Computed properties of BaCuAl2 (R-3m)

This crystal was built from BaPtAl2 (R-3m) by replacing Pt by Cu.

How was it computed?
We optimised the atoms and lattice with plane-wave r2SCAN in our DFT code, keeping the symmetry. For comparison we relaxed it with PBEsol (our DFT code).

Computing times, on virtual CPUs of a shared AMD EPYC server
Method | k-points | One run
r2SCAN (our DFT code) | 10×10×10 | 42 s on 1 CPU
PBEsol (our DFT code) | 10×10×10 | 28 s on 1 CPU
MS2 (GPAW) | 10×10×10 | not given
r2SCAN-L (VASP) | 10×10×10 | not given
HSE06 (our DFT code) | 8×8×8 | 37 s on 4 CPUs
HSE12s (our DFT code) | 8×8×8 | 35 s on 4 CPUs
One run is the wall time to compute the 4-atom cell from scratch, at fixed geometry with those k-points, plus any analysis of its bands, orbitals and charges, which differs between methods.

The plasma energy is the unscreened one, from the bands' slopes on the Fermi surface, which was sampled on a fine grid of its own, and not on the k-mesh. It is not the plasmon's energy, which is shifted by transitions between bands. Among metals that have been measured, Drude fits to optical data mostly come within 10% of such values for simple and noble metals. They are up to about 40% lower for transition metals and their compounds, and lower still for strongly correlated ones. The mean over directions is a root mean square. The resistivity is only the part that phonons cause in a perfect, ordered crystal, by the Boltzmann equation with harmonic phonons and no thermal expansion. In tests, half of 74 compounds measured 1.1 to 2 times r2SCAN's value, or 1.2 to 2.1 times PBEsol's, in part from their defects. A quarter measured more, carbides often several times as much, and a few about a third less than was computed. The mean over directions is the inverse of the mean conductivity, and is near a polycrystal's value.

What does the calculation predict?
Property | r2SCAN | PBEsol
Formation energy (eV/atom) | −0.247 | −0.205
Volume per atom (Å³) | 24.79 | 23.87
Resistivity from phonons at 300 K (mean over directions), in μΩ cm | 30.0 | 31.3
Drude plasma energy (mean over directions), in eV | 4.72 | 4.66

It has no band gap in r2SCAN. It has none in HSE06 or HSE12s either.

What is known of its stability?
At 0 K, r2SCAN finds no imaginary vibration in a supercell of 256 atoms.

Where are the atoms?
data_BaCuAl2
_symmetry_space_group_name_H-M 'R-3m'
_symmetry_Int_Tables_number 166
_cell_length_a 4.275
_cell_length_b 4.275
_cell_length_c 18.795
_cell_angle_alpha 90
_cell_angle_beta 90
_cell_angle_gamma 120
loop_
_atom_site_label
_atom_site_fract_x
_atom_site_fract_y
_atom_site_fract_z
Al1 0 0 0.1961
Ba1 0 0 0
Cu1 0 0 0.5